Relaxed structures: Rh2S3

In Rh2S3 at 1.5 GPa, every S atom was replaced by O or Se. Each began in the structure of Rh2S3, and the atoms and the lattice relaxed at 1.5 GPa within its symmetry.

Rh2S3 (R-3c), at 1.5 GPa, relaxed in r2SCAN (VASP):
{"group": "R-3c", "cell": {"a": 5.963, "c": 15.751}, "sites": [["Rh", "12c", 0, 0, 0.15], ["S", "18e", 0, 0.3005, 0.75]]}

Rh2O3 (R-3c), at 1.5 GPa, relaxed in r2SCAN (VASP):
{"group": "R-3c", "cell": {"a": 5.138, "c": 13.851}, "sites": [["O", "18e", 0, 0.2999, 0.75], ["Rh", "12c", 0, 0, 0.1507]]}

Rh2O3 (R-3c), at 1.5 GPa, relaxed in PBE (Quantum ESPRESSO):
{"group": "R-3c", "cell": {"a": 5.175, "c": 14.002}, "sites": [["O", "18e", 0, 0.2998, 0.25], ["Rh", "12c", 0, 0, 0.1506]]}

Rh2Se3 (R-3c), at 1.5 GPa, relaxed in r2SCAN (VASP):
{"group": "R-3c", "cell": {"a": 6.283, "c": 16.493}, "sites": [["Rh", "12c", 0, 0, 0.1499], ["Se", "18e", 0, 0.3009, 0.75]]}

Rh2Se3 (R-3c), at 1.5 GPa, relaxed in PBE (Quantum ESPRESSO):
{"group": "R-3c", "cell": {"a": 6.327, "c": 16.513}, "sites": [["Rh", "12c", 0, 0, 0.1491], ["Se", "18e", 0, 0.3001, 0.25]]}
